Relaxed structures: MoN

One point defect at a time was put into MoN: N vacancy (site 2 of 2); Mo vacancy (site 1 of 2). The perfect cell has 32 atoms. Its lattice was held, and the atoms relaxed.

A neutral N vacancy (site 2 of 2) in MoN (P63mc), 32-atom cell, relaxed in PBEsol (VASP):
{"group": "P3m1", "cell": {"a": 5.687, "c": 11.246}, "sites": [["Mo", "1a", 0, 0, 0.2441], ["Mo", "1a", 0, 0, 0.4951], ["Mo", "1a", 0, 0, 0.7448], ["Mo", "1a", 0, 0, 0.9955], ["Mo", "3d", 0.013, 0.5065, 0.9942], ["Mo", "3d", 0.014, 0.507, 0.4965], ["Mo", "3d", 0.5002, 0.0004, 0.2471], ["Mo", "3d", 0.5065, 0.013, 0.7453], ["N", "1b", "1/3", "2/3", 0.3657], ["N", "1b", "1/3", "2/3", 0.8681], ["N", "1c", "2/3", "1/3", 0.6146], ["N", "3d", 0.1662, 0.3323, 0.6229], ["N", "3d", 0.1662, 0.3323, 0.1211], ["N", "3d", 0.3342, 0.1671, 0.8727], ["N", "3d", 0.3347, 0.1674, 0.3719]]}
